Relaxed structures: Ti3Ir2NiIn2Al

The outermost plane of In on both faces of a (010) film of Ti3Ir2NiIn2Al was replaced by Mg, Ga or Pb. The film has 18 atoms in its cell. They relaxed, at the in-plane lattice that an earlier step gave it.

A (010) film of Ti3Ir2NiIn2Al, about 13 Å thick (on the ordered crystal's own axes), relaxed in PBEsol:
18
Lattice="7.3321 0 0 0 3.0314 0 0 0 24.1812" pbc="T T F"
Ti 0.832 0 6.764
In 5.574 1.516 6.786
Ir 2.809 1.516 7.051
Ni 6.779 0 8.747
Ti 3.731 0 8.88
Al 1.263 1.516 9.071
In 5.701 1.516 10.531
Ir 2.933 1.516 11.006
Ti 0.788 0 11.467
Ti 4.454 0 12.714
Ir 6.599 1.516 13.176
In 2.035 1.516 13.65
Al 4.929 1.516 15.111
Ti 0.065 0 15.301
Ni 3.113 0 15.434
Ir 6.475 1.516 17.131
Ti 4.498 0 17.418
In 1.908 1.516 17.396

A (010) film of Ti3Ir2NiIn2Al, about 13 Å thick (on the ordered crystal's own axes), relaxed in r2SCAN:
18
Lattice="7.3321 0 0 0 3.0314 0 0 0 24.1812" pbc="T T F"
Ti 0.819 0 6.714
In 5.569 1.516 6.72
Ir 2.803 1.516 7.011
Ni 6.777 0 8.711
Ti 3.735 0 8.847
Al 1.258 1.516 9.043
In 5.716 1.516 10.512
Ir 2.931 1.516 10.992
Ti 0.804 0 11.468
Ti 4.47 0 12.713
Ir 6.597 1.516 13.189
In 2.049 1.516 13.669
Al 4.924 1.516 15.139
Ti 0.068 0 15.334
Ni 3.11 0 15.471
Ir 6.469 1.516 17.17
Ti 4.486 0 17.467
In 1.903 1.516 17.461

A (010) film of Ti3Ir2NiIn2Al, about 13 Å thick (on the ordered crystal's own axes), with Mg for the outermost In, relaxed in PBEsol:
18
Lattice="7.3321 0 0 0 3.0314 0 0 0 23.654" pbc="T T F"
Ti 0.962 0 6.461
Mg 5.524 1.516 6.576
Ir 2.848 1.516 6.816
Ni 6.776 0 8.362
Ti 3.644 0 8.687
Al 1.227 1.516 8.818
In 5.716 1.516 10.189
Ir 2.924 1.516 10.786
Ti 0.789 0 11.245
Ti 4.455 0 12.409
Ir 6.59 1.516 12.868
In 2.05 1.516 13.465
Al 4.893 1.516 14.836
Ti 7.31 0 14.967
Ni 3.11 0 15.293
Ir 6.514 1.516 16.838
Mg 1.858 1.516 17.078
Ti 4.628 0 17.193

A (010) film of Ti3Ir2NiIn2Al, about 13 Å thick (on the ordered crystal's own axes), with Mg for the outermost In, relaxed in r2SCAN:
18
Lattice="7.3321 0 0 0 3.0314 0 0 0 23.654" pbc="T T F"
Ti 0.957 0 6.404
Mg 5.517 1.516 6.514
Ir 2.85 1.516 6.778
Ni 6.767 0 8.311
Ti 3.64 0 8.659
Al 1.216 1.516 8.787
In 5.734 1.516 10.167
Ir 2.924 1.516 10.772
Ti 0.806 0 11.246
Ti 4.472 0 12.408
Ir 6.59 1.516 12.882
In 2.068 1.516 13.488
Al 4.882 1.516 14.867
Ti 7.307 0 14.995
Ni 3.101 0 15.343
Ir 6.516 1.516 16.876
Mg 1.851 1.516 17.141
Ti 4.623 0 17.25

A (010) film of Ti3Ir2NiIn2Al, about 13 Å thick (on the ordered crystal's own axes), with Ga for the outermost In, relaxed in PBEsol:
18
Lattice="7.3321 0 0 0 3.0314 0 0 0 23.654" pbc="T T F"
Ti 0.768 0 6.507
Ir 2.823 1.516 6.794
Ga 5.546 1.516 6.848
Ni 6.762 0 8.471
Ti 3.764 0 8.598
Al 1.277 1.516 8.799
In 5.717 1.516 10.281
Ir 2.949 1.516 10.729
Ti 0.805 0 11.199
Ti 4.471 0 12.455
Ir 6.615 1.516 12.925
In 2.051 1.516 13.373
Al 4.943 1.516 14.855
Ti 0.098 0 15.056
Ni 3.096 0 15.183
Ga 1.88 1.516 16.806
Ir 6.489 1.516 16.86
Ti 4.434 0 17.147

A (010) film of Ti3Ir2NiIn2Al, about 13 Å thick (on the ordered crystal's own axes), with Ga for the outermost In, relaxed in r2SCAN:
18
Lattice="7.3321 0 0 0 3.0314 0 0 0 23.654" pbc="T T F"
Ti 0.728 0 6.466
Ir 2.809 1.516 6.751
Ga 5.564 1.516 6.809
Ni 6.767 0 8.46
Ti 3.777 0 8.557
Al 1.28 1.516 8.77
In 5.724 1.516 10.273
Ir 2.946 1.516 10.71
Ti 0.815 0 11.191
Ti 4.481 0 12.463
Ir 6.612 1.516 12.944
In 2.058 1.516 13.381
Al 4.946 1.516 14.884
Ti 0.111 0 15.097
Ni 3.101 0 15.194
Ga 1.898 1.516 16.845
Ir 6.475 1.516 16.903
Ti 4.394 0 17.188

A (010) film of Ti3Ir2NiIn2Al, about 13 Å thick (on the ordered crystal's own axes), with Pb for the outermost In, relaxed in PBEsol:
18
Lattice="7.3321 0 0 0 3.0314 0 0 0 23.654" pbc="T T F"
Pb 5.597 1.516 6.389
Ti 0.865 0 6.487
Ir 2.808 1.516 6.796
Ni 6.751 0 8.483
Ti 3.753 0 8.624
Al 1.25 1.516 8.798
In 5.692 1.516 10.275
Ir 2.919 1.516 10.746
Ti 0.774 0 11.19
Ti 4.44 0 12.464
Ir 6.585 1.516 12.908
In 2.026 1.516 13.379
Al 4.916 1.516 14.856
Ti 0.087 0 15.03
Ni 3.085 0 15.171
Ir 6.474 1.516 16.858
Ti 4.531 0 17.167
Pb 1.931 1.516 17.265

A (010) film of Ti3Ir2NiIn2Al, about 13 Å thick (on the ordered crystal's own axes), with Pb for the outermost In, relaxed in r2SCAN:
18
Lattice="7.3321 0 0 0 3.0314 0 0 0 23.654" pbc="T T F"
Pb 5.591 1.516 6.322
Ti 0.858 0 6.44
Ir 2.802 1.516 6.759
Ni 6.749 0 8.446
Ti 3.755 0 8.593
Al 1.247 1.516 8.77
In 5.704 1.516 10.255
Ir 2.916 1.516 10.737
Ti 0.789 0 11.187
Ti 4.455 0 12.467
Ir 6.582 1.516 12.917
In 2.038 1.516 13.399
Al 4.913 1.516 14.884
Ti 0.089 0 15.061
Ni 3.083 0 15.208
Ir 6.468 1.516 16.895
Ti 4.524 0 17.214
Pb 1.925 1.516 17.332
